Relaxed structures: NbNi2Al3

One point defect at a time was put into NbNi2Al3: Al vacancy (8-fold site); Al vacancy (4-fold site); Nb vacancy. The perfect cell has 24 atoms. Its lattice was held, and the atoms relaxed.

A neutral Al vacancy (8-fold site) in NbNi2Al3 (P4/mmm), 24-atom cell, relaxed in r2SCAN (VASP):
{"group": "I4/mmm", "cell": {"a": 5.74, "c": 19.387}, "sites": [["Al", "2a", 0, 0, 0], ["Al", "4c", 0, 0.5, 0], ["Al", "4e", 0, 0, 0.1443], ["Al", "4e", 0, 0, 0.3563], ["Al", "8g", 0, 0.5, 0.1451], ["Nb", "8f", 0.25, 0.25, 0.25], ["Ni", "16m", 0.2495, 0.2495, 0.4271]]}

A neutral Al vacancy (8-fold site) in NbNi2Al3 (P4/mmm), 24-atom cell, relaxed in PBEsol (VASP):
{"group": "I4/mmm", "cell": {"a": 5.717, "c": 19.428}, "sites": [["Al", "2a", 0, 0, 0], ["Al", "4c", 0, 0.5, 0], ["Al", "4e", 0, 0, 0.1448], ["Al", "4e", 0, 0, 0.3556], ["Al", "8g", 0, 0.5, 0.1457], ["Nb", "8f", 0.25, 0.25, 0.25], ["Ni", "16m", 0.249, 0.249, 0.4269]]}

A neutral Al vacancy (4-fold site) in NbNi2Al3 (P4/mmm), 24-atom cell, relaxed in r2SCAN (VASP):
{"group": "I4mm", "cell": {"a": 5.74, "c": 19.387}, "sites": [["Al", "2a", 0, 0, 0.1469], ["Al", "2a", 0, 0, 0.4984], ["Al", "2a", 0, 0, 0.6474], ["Al", "2a", 0, 0, 0.8544], ["Al", "2a", 0, 0, 0.9976], ["Al", "4b", 0, 0.5, 0.1471], ["Al", "4b", 0, 0.5, 0.3548], ["Al", "4b", 0, 0.5, 0.499], ["Nb", "8c", 0.2473, 0.2473, 0.2522], ["Ni", "8c", 0.2467, 0.2467, 0.4251], ["Ni", "8c", 0.2497, 0.2497, 0.0728]]}

A neutral Al vacancy (4-fold site) in NbNi2Al3 (P4/mmm), 24-atom cell, relaxed in PBEsol (VASP):
{"group": "I4mm", "cell": {"a": 5.717, "c": 19.428}, "sites": [["Al", "2a", 0, 0, 0.1476], ["Al", "2a", 0, 0, 0.4983], ["Al", "2a", 0, 0, 0.6483], ["Al", "2a", 0, 0, 0.8537], ["Al", "2a", 0, 0, 0.9974], ["Al", "4b", 0, 0.5, 0.1479], ["Al", "4b", 0, 0.5, 0.3541], ["Al", "4b", 0, 0.5, 0.4989], ["Nb", "8c", 0.247, 0.247, 0.2522], ["Ni", "8c", 0.2462, 0.2462, 0.4246], ["Ni", "8c", 0.2497, 0.2497, 0.0731]]}

A neutral Nb vacancy in NbNi2Al3 (P4/mmm), 24-atom cell, relaxed in r2SCAN (VASP):
{"group": "I4/mmm", "cell": {"a": 5.74, "c": 19.387}, "sites": [["Al", "8f", 0.25, 0.25, 0.25], ["Al", "16m", 0.2464, 0.2464, 0.1009], ["Nb", "2b", 0, 0, 0.5], ["Nb", "4c", 0, 0.5, 0], ["Ni", "4e", 0, 0, 0.1788], ["Ni", "4e", 0, 0, 0.3242], ["Ni", "8g", 0, 0.5, 0.1731]]}

A neutral Nb vacancy in NbNi2Al3 (P4/mmm), 24-atom cell, relaxed in PBEsol (VASP):
{"group": "I4/mmm", "cell": {"a": 5.717, "c": 19.428}, "sites": [["Al", "8f", 0.25, 0.25, 0.25], ["Al", "16m", 0.2461, 0.2461, 0.1], ["Nb", "2b", 0, 0, 0.5], ["Nb", "4c", 0, 0.5, 0], ["Ni", "4e", 0, 0, 0.1785], ["Ni", "4e", 0, 0, 0.3243], ["Ni", "8g", 0, 0.5, 0.1724]]}
